Relaxed structures: Sc2Ti2O7

In Sc2Ti2O7, every Ti atom was replaced by Ge or Nb. Each began in the structure of Sc2Ti2O7, and the atoms and the lattice relaxed within its symmetry.

Sc2Ti2O7 (Fd-3m), unstable to distortion according to a learned potential, relaxed in r2SCAN (VASP):
{"group": "Fd-3m", "origin": 2, "cell": {"a": 9.818}, "sites": [["O", "8a", 0.125, 0.125, 0.125], ["O", "48f", 0.0872, 0.375, 0.875], ["Sc", "16c", 0, 0, 0], ["Ti", "16d", 0, 0, 0.5]]}

Sc2Ge2O7 (Fd-3m), relaxed in r2SCAN (VASP):
{"group": "Fd-3m", "origin": 2, "cell": {"a": 9.627}, "sites": [["Ge", "16d", 0, 0, 0.5], ["O", "8a", 0.125, 0.125, 0.125], ["O", "48f", 0.0819, 0.375, 0.875], ["Sc", "16c", 0, 0, 0]]}

Sc2Nb2O7 (Fd-3m), unstable to distortion according to a learned potential, relaxed in PBEsol (Quantum ESPRESSO):
{"group": "Fd-3m", "origin": 2, "cell": {"a": 9.892}, "sites": [["Nb", "16d", 0, 0, 0.5], ["O", "8a", 0.125, 0.125, 0.125], ["O", "48f", 0.1043, 0.375, 0.875], ["Sc", "16c", 0, 0, 0]]}

Sc2Ge2O7 (Fd-3m), held on the lattice of Sc2Ti2O7, relaxed in r2SCAN (VASP):
{"group": "Fd-3m", "origin": 2, "cell": {"a": 9.819}, "sites": [["Ge", "16d", 0, 0, 0.5], ["O", "8a", 0.125, 0.125, 0.125], ["O", "48f", 0.081, 0.375, 0.875], ["Sc", "16c", 0, 0, 0]]}

Sc2Ge2O7 (Fd-3m), held on the lattice of Sc2Ti2O7, relaxed in PBEsol (Quantum ESPRESSO):
{"group": "Fd-3m", "origin": 2, "cell": {"a": 9.761}, "sites": [["Ge", "16d", 0, 0, 0.5], ["O", "8a", 0.125, 0.125, 0.125], ["O", "48f", 0.0829, 0.375, 0.875], ["Sc", "16c", 0, 0, 0]]}
